Relaxed structures: Al2Cu

The amount of Zr in Al2Cu was varied, by putting it in place of one Al atom in cells of 48, 24 and 6 atoms. In each cell the atoms and the lattice relaxed.

Zr substituting for Al in Al2Cu (I4/mcm), 3.12% Zr, relaxed in r2SCAN (our DFT code) (doubtful: the result may have an error that comes from the set-up or the analysis):
{"group": "Fmm2", "cell": {"a": 9.744, "b": 16.986, "c": 16.9}, "sites": [["Al", "4a", 0, 0, 0.1633], ["Al", "4a", 0, 0, 0.3259], ["Al", "4a", 0, 0, 0.8773], ["Al", "8b", 0.25, 0.25, 0.1654], ["Al", "8b", 0.25, 0.25, 0.3277], ["Al", "8c", 0, 0.081, 0.5008], ["Al", "8c", 0, 0.0864, 0.0022], ["Al", "8c", 0, 0.1683, 0.2465], ["Al", "8c", 0, 0.1758, 0.7475], ["Al", "8c", 0, 0.2491, 0.0757], ["Al", "8c", 0, 0.2499, 0.9152], ["Al", "8d", 0.233, 0, 0.427], ["Al", "8d", 0.2346, 0, 0.5867], ["Al", "16e", 0.241, 0.0808, 0.2464], ["Al", "16e", 0.2479, 0.1707, 0.4974], ["Cu", "16e", 0.1237, 0.1279, 0.6243], ["Cu", "16e", 0.1244, 0.1247, 0.3728], ["Cu", "16e", 0.1261, 0.1249, 0.1213], ["Cu", "16e", 0.1265, 0.1239, 0.8705], ["Zr", "4a", 0, 0, 0.7131]]}

Zr substituting for Al in Al2Cu (I4/mcm), 3.12% Zr, relaxed in PBEsol (our DFT code) (doubtful: the result may have an error that comes from the set-up or the analysis):
{"group": "Fmm2", "cell": {"a": 9.749, "b": 16.981, "c": 16.903}, "sites": [["Al", "4a", 0, 0, 0.1638], ["Al", "4a", 0, 0, 0.3257], ["Al", "4a", 0, 0, 0.8742], ["Al", "8b", 0.25, 0.25, 0.1656], ["Al", "8b", 0.25, 0.25, 0.3273], ["Al", "8c", 0, 0.0807, 0.501], ["Al", "8c", 0, 0.0849, 0.0021], ["Al", "8c", 0, 0.1685, 0.2465], ["Al", "8c", 0, 0.1752, 0.7476], ["Al", "8c", 0, 0.2491, 0.0759], ["Al", "8c", 0, 0.2498, 0.4159], ["Al", "8d", 0.2339, 0, 0.4263], ["Al", "8d", 0.2351, 0, 0.5858], ["Al", "16e", 0.2422, 0.0805, 0.2469], ["Al", "16e", 0.2479, 0.1707, 0.4977], ["Cu", "16e", 0.1239, 0.1277, 0.6244], ["Cu", "16e", 0.1244, 0.1247, 0.3728], ["Cu", "16e", 0.1261, 0.1248, 0.1214], ["Cu", "16e", 0.1265, 0.1247, 0.8712], ["Zr", "4a", 0, 0, 0.7107]]}

Zr substituting for Al in Al2Cu (I4/mcm), 3.12% Zr, relaxed in HSE06 (our DFT code) (doubtful: the result may have an error that comes from the set-up or the analysis):
{"group": "Fmm2", "cell": {"a": 9.829, "b": 17.098, "c": 17.03}, "sites": [["Al", "4a", 0, 0, 0.1209], ["Al", "4a", 0, 0, 0.6747], ["Al", "4a", 0, 0, 0.8368], ["Al", "8b", 0.25, 0.25, 0.1729], ["Al", "8b", 0.25, 0.25, 0.3347], ["Al", "8c", 0, 0.0809, 0.4992], ["Al", "8c", 0, 0.0869, 0.9973], ["Al", "8c", 0, 0.1684, 0.7536], ["Al", "8c", 0, 0.176, 0.2528], ["Al", "8c", 0, 0.2491, 0.9248], ["Al", "8c", 0, 0.2498, 0.5847], ["Al", "8d", 0.2313, 0, 0.5728], ["Al", "8d", 0.2326, 0, 0.4135], ["Al", "16e", 0.2411, 0.0804, 0.7536], ["Al", "16e", 0.2477, 0.171, 0.5026], ["Cu", "16e", 0.1236, 0.1278, 0.3757], ["Cu", "16e", 0.1244, 0.1248, 0.6274], ["Cu", "16e", 0.1263, 0.1248, 0.8787], ["Cu", "16e", 0.1264, 0.124, 0.1298], ["Zr", "4a", 0, 0, 0.2845]]}

Zr substituting for Al in Al2Cu (I4/mcm), 6.25% Zr, relaxed in r2SCAN (our DFT code):
{"group": "Imm2", "cell": {"a": 8.603, "b": 9.806, "c": 8.354}, "sites": [["Al", "2a", 0, 0, 0.2428], ["Al", "2b", 0, 0.5, 0.1442], ["Al", "2b", 0, 0.5, 0.816], ["Al", "4c", 0.1546, 0.5, 0.491], ["Al", "4c", 0.1617, 0, 0.5065], ["Al", "4d", 0, 0.2444, 0.669], ["Al", "4d", 0, 0.263, 0.3434], ["Al", "8e", 0.1592, 0.2577, 0.9881], ["Cu", "8e", 0.2446, 0.1248, 0.2376], ["Cu", "8e", 0.2452, 0.3739, 0.2418], ["Zr", "2a", 0, 0, 0.907]]}

Zr substituting for Al in Al2Cu (I4/mcm), 6.25% Zr, relaxed in PBEsol (our DFT code):
{"group": "Imm2", "cell": {"a": 8.596, "b": 9.799, "c": 8.355}, "sites": [["Al", "2a", 0, 0, 0.2362], ["Al", "2b", 0, 0.5, 0.1437], ["Al", "2b", 0, 0.5, 0.8174], ["Al", "4c", 0.1555, 0.5, 0.4917], ["Al", "4c", 0.1612, 0, 0.5052], ["Al", "4d", 0, 0.244, 0.6673], ["Al", "4d", 0, 0.2623, 0.3431], ["Al", "8e", 0.1586, 0.2553, 0.9899], ["Cu", "8e", 0.2452, 0.374, 0.2417], ["Cu", "8e", 0.2464, 0.125, 0.24], ["Zr", "2a", 0, 0, 0.9015]]}

Zr substituting for Al in Al2Cu (I4/mcm), 6.25% Zr, relaxed in HSE06 (our DFT code):
{"group": "Imm2", "cell": {"a": 8.665, "b": 9.88, "c": 8.407}, "sites": [["Al", "2a", 0, 0, 0.247], ["Al", "2b", 0, 0.5, 0.1415], ["Al", "2b", 0, 0.5, 0.815], ["Al", "4c", 0.1546, 0.5, 0.4902], ["Al", "4c", 0.1623, 0, 0.5074], ["Al", "4d", 0, 0.2439, 0.6686], ["Al", "4d", 0, 0.2644, 0.3431], ["Al", "8e", 0.1582, 0.2574, 0.988], ["Cu", "8e", 0.2446, 0.1247, 0.2371], ["Cu", "8e", 0.246, 0.3739, 0.2415], ["Zr", "2a", 0, 0, 0.9115]]}

Zr substituting for Al in Al2Cu (I4/mcm), 25% Zr, relaxed in r2SCAN (our DFT code):
6
Lattice="0 0 -5.2399 -2.804 -2.804 2.62 -3.1824 3.1824 -2.62" pbc="T T T"
Zr -2.213 0.969 -5.24
Al -1.909 -0.739 -2.62
Al -3.922 1.273 -2.62
Cu -2.683 -2.683 -1.31
Al -4.17 -0.988 0
Cu -2.683 -2.683 1.31

Zr substituting for Al in Al2Cu (I4/mcm), 25% Zr, relaxed in PBEsol (our DFT code):
6
Lattice="0 0 -5.2124 -2.8015 -2.8015 2.6062 -3.1687 3.1687 -2.6062" pbc="T T T"
Zr -2.198 0.971 -5.212
Al -1.912 -0.742 -2.606
Al -3.911 1.257 -2.606
Cu -2.688 -2.688 -1.303
Al -4.147 -0.979 0
Cu -2.688 -2.688 1.303

Zr substituting for Al in Al2Cu (I4/mcm), 25% Zr, relaxed in LDA (VASP):
6
Lattice="0 0 -5.1757 -2.7756 -2.7756 2.5878 -3.1454 3.1454 -2.5878" pbc="T T T"
Zr -2.18 0.966 -5.176
Al -1.894 -0.737 -2.588
Al -3.883 1.252 -2.588
Cu -2.663 -2.663 -1.294
Al -4.112 -0.966 0
Cu -2.663 -2.663 1.294

Zr substituting for Al in Al2Cu (I4/mcm), 25% Zr, relaxed in LAK (VASP):
6
Lattice="0 0 -5.2927 -2.8314 -2.8314 2.6464 -3.2038 3.2038 -2.6464" pbc="T T T"
Zr -2.26 0.943 -5.293
Al -1.923 -0.736 -2.646
Al -3.94 1.281 -2.646
Cu -2.691 -2.691 -1.323
Al -4.228 -1.024 0
Cu -2.691 -2.691 1.323

Zr substituting for Al in Al2Cu (I4/mcm), 25% Zr, relaxed in HSE06 (our DFT code):
6
Lattice="0 0 -5.2832 -2.7887 -2.7887 2.6416 -3.222 3.222 -2.6416" pbc="T T T"
Zr -2.209 1.013 -5.283
Al -1.929 -0.717 -2.642
Al -3.939 1.293 -2.642
Cu -2.675 -2.675 -1.321
Al -4.173 -0.951 0
Cu -2.675 -2.675 1.321
